Relaxed structures: FeAsO4

Films of FeAsO4 were cut with (001) or (010) faces. Each has the bulk's composition, and bare surfaces. The in-plane lattice was held at the bulk's, and all atoms relaxed.

FeAsO4 (P21/c), spin-polarized, not the ground state, relaxed in r2SCAN:
{"group": "P2_1/c", "cell": {"a": 5.043, "b": 8.142, "c": 7.969, "beta": 113.24}, "sites": [["As", "4e", 0.3477, 0.702, 0.5731], ["Fe", "4e", 0.0916, 0.0405, 0.3261], ["O", "4e", 0.1317, 0.6271, 0.0225], ["O", "4e", 0.2349, 0.5772, 0.3906], ["O", "4e", 0.3097, 0.2356, 0.3685], ["O", "4e", 0.326, 0.603, 0.7516]]}

FeAsO4 (P21/c), spin-polarized, not the ground state, relaxed in PBEsol:
{"group": "P2_1/c", "cell": {"a": 5.067, "b": 8.159, "c": 7.949, "beta": 113.27}, "sites": [["As", "4e", 0.3456, 0.7029, 0.5719], ["Fe", "4e", 0.0942, 0.0408, 0.326], ["O", "4e", 0.1268, 0.6266, 0.0203], ["O", "4e", 0.2338, 0.5747, 0.3893], ["O", "4e", 0.3104, 0.2342, 0.3692], ["O", "4e", 0.3258, 0.6042, 0.7535]]}

FeAsO4 (P21/c), spin-polarized, not the ground state, relaxed in HSE06:
{"group": "P2_1/c", "cell": {"a": 5.06, "b": 8.159, "c": 7.971, "beta": 112.69}, "sites": [["As", "4e", 0.342, 0.7031, 0.5692], ["Fe", "4e", 0.0931, 0.0418, 0.3261], ["O", "4e", 0.1272, 0.6272, 0.0196], ["O", "4e", 0.2325, 0.5805, 0.387], ["O", "4e", 0.3165, 0.603, 0.7448], ["O", "4e", 0.3204, 0.2324, 0.3732]]}

The (001) surface of FeAsO4 (P21/c), 11.0 Å film, spin-polarized, not the ground state, relaxed in r2SCAN:
36
Lattice="5.0437 0 0 0 8.1419 0 0 0 23.6532" pbc="T T F"
O 4.881 5.486 6.755
As 1.23 6.612 6.911
O 3.702 0.172 7.355
O 2.342 5.553 7.775
Fe 3.834 4.649 7.904
O 3.002 3.012 8.061
O 0.859 7.447 8.403
Fe 4.499 0.367 8.755
O 0.542 2.002 8.902
As 2.09 2.396 9.357
O 4.932 4.697 9.372
O 2.999 1.018 9.836
O 4.096 7.121 10.341
O 2.151 3.513 10.618
As 5.019 5.743 10.701
O 1.546 6.188 11.081
Fe 2.497 7.813 11.322
O 1.027 0.867 11.632
O 4.368 4.938 12.022
Fe 2.898 3.742 12.331
O 3.849 2.117 12.573
As 0.376 1.672 12.952
O 3.244 7.584 13.036
O 1.299 3.05 13.312
O 2.396 5.089 13.817
O 0.463 0.626 14.281
As 3.305 6.467 14.296
O 4.853 6.073 14.751
Fe 0.896 4.438 14.898
O 4.536 3.376 15.25
O 2.393 7.083 15.593
Fe 1.561 0.578 15.749
O 3.052 1.482 15.879
O 1.693 4.243 16.298
As 4.165 2.541 16.742
O 0.514 1.415 16.898

The (001) surface of FeAsO4 (P21/c), 11.0 Å film, spin-polarized, not the ground state, relaxed in PBEsol:
36
Lattice="5.0662 0 0 0 8.1589 0 0 0 23.6532" pbc="T T F"
O 4.841 5.526 6.779
As 1.196 6.649 6.921
O 3.745 0.156 7.382
O 2.301 5.536 7.775
Fe 3.811 4.687 7.924
O 3.041 3.031 8.072
O 0.862 7.457 8.461
Fe 4.538 0.363 8.788
O 0.553 1.998 8.901
As 2.109 2.396 9.367
O 4.934 4.685 9.372
O 3.04 1.017 9.85
O 4.091 7.136 10.343
O 2.161 3.532 10.634
As 5.027 5.753 10.703
O 1.545 6.2 11.087
Fe 2.49 7.817 11.321
O 1.042 0.871 11.606
O 4.377 4.95 12.047
Fe 2.929 3.738 12.332
O 3.874 2.121 12.566
As 0.392 1.673 12.95
O 3.259 7.612 13.019
O 1.328 3.056 13.31
O 2.379 5.097 13.803
O 0.485 0.606 14.281
As 3.31 6.475 14.286
O 4.866 6.077 14.752
Fe 0.881 4.443 14.865
O 4.557 3.377 15.192
O 2.378 7.11 15.581
Fe 1.608 0.608 15.729
O 3.118 1.457 15.879
O 1.675 4.235 16.272
As 4.223 2.569 16.732
O 0.578 1.447 16.874

The (010) surface of FeAsO4 (P21/c), 12.2 Å film, spin-polarized, not the ground state, relaxed in r2SCAN:
36
Lattice="5.0437 0.0061 0 -1.9066 7.3198 0 0 0 24.5716" pbc="T T F"
O 2.881 3.962 6.763
O -1.391 7.179 6.968
Fe 2.574 5.716 7.423
O 2.593 1.294 7.469
As 3.141 2.814 7.971
O 0.911 6.065 8.115
As -0.316 7.213 8.299
O -0.27 2.747 8.362
O -1.439 5.775 9.046
O 2.291 3.404 9.341
O 1.379 0.766 9.732
Fe 0.616 2.465 10.006
Fe 2.561 5.127 10.529
O 1.611 6.723 10.926
O 4.185 2.04 11.135
O 0.954 4.049 11.22
As 3.519 0.732 11.94
O 3.562 4.886 12.102
O 1.994 1.223 12.47
As 0.044 4.389 12.631
O 4.429 0.392 13.351
O 0.71 5.697 13.437
O 0.043 3.06 13.645
Fe 0.993 1.464 14.043
Fe 2.185 6.128 14.565
O 2.948 4.429 14.839
O -1.184 7.061 15.23
O 2.037 2.118 15.525
O 1.299 6.41 16.21
As 3.159 3.556 16.272
O 4.386 2.408 16.456
As -0.334 6.471 16.601
Fe 1.006 2.053 17.149
O -0.882 4.951 17.103
O 2.084 3.522 17.604
O 1.313 0.299 17.809

The (010) surface of FeAsO4 (P21/c), 12.2 Å film, spin-polarized, not the ground state, relaxed in PBEsol:
36
Lattice="5.0662 -0.0007 0 -1.925 7.303 0 0 0 24.5716" pbc="T T F"
O 2.893 3.965 6.742
O -1.424 7.161 6.95
O 2.595 1.283 7.431
Fe 2.566 5.702 7.426
As 3.143 2.81 7.961
O 0.893 6.022 8.09
As -0.331 7.194 8.284
O -0.276 2.73 8.355
O -1.461 5.772 9.044
O 2.288 3.402 9.34
O 1.403 0.778 9.733
Fe 0.604 2.452 9.99
Fe 2.575 5.106 10.533
O 1.615 6.695 10.905
O 4.213 2.047 11.142
O 0.975 4.023 11.212
As 3.546 0.719 11.948
O 3.58 4.866 12.086
O 2.009 1.215 12.485
As 0.051 4.37 12.624
O 4.47 0.371 13.359
O 0.717 5.698 13.429
O 0.044 3.044 13.667
Fe 1.005 1.455 14.039
Fe 2.175 6.103 14.582
O 2.974 4.429 14.839
O -1.208 7.054 15.232
O 2.035 2.12 15.527
O 1.294 6.381 16.216
As 3.165 3.542 16.288
O 4.389 2.37 16.482
As -0.353 6.462 16.611
Fe 0.995 2.051 17.146
O -0.9 4.935 17.14
O 2.071 3.509 17.622
O 1.323 0.314 17.83

The (010) surface of FeAsO4 (P21/c), 12.2 Å film, spin-polarized, not the ground state, relaxed in HSE06:
36
Lattice="5.0596 -0.0234 0 -1.9554 7.3657 0 0 0 24.5716" pbc="T T F"
O 2.86 3.994 6.763
O -1.452 7.228 6.95
O 2.554 1.331 7.438
Fe 2.529 5.744 7.42
As 3.116 2.834 7.952
O 0.862 6.15 8.069
As -0.37 7.277 8.263
O -0.325 2.778 8.366
O -1.497 5.839 9.029
O 2.264 3.421 9.316
O 1.387 0.78 9.691
Fe 0.599 2.464 9.981
Fe 2.567 5.127 10.528
O 1.588 6.696 10.957
O 4.214 1.958 11.123
O 0.973 4.018 11.225
As 3.558 0.667 11.951
O 3.603 4.826 12.063
O 2.051 1.155 12.509
As 0.051 4.362 12.621
O 4.481 0.324 13.347
O 0.706 5.652 13.449
O 0.036 3.025 13.614
Fe 1.015 1.455 14.043
Fe 2.152 6.135 14.59
O 2.939 4.451 14.881
O -1.244 7.116 15.256
O 2.01 2.145 15.543
O 1.227 6.449 16.206
As 3.138 3.582 16.308
O 4.37 2.456 16.502
As -0.391 6.529 16.62
O -0.954 5.026 17.134
Fe 0.977 2.073 17.151
O 2.056 3.533 17.621
O 1.308 0.323 17.809
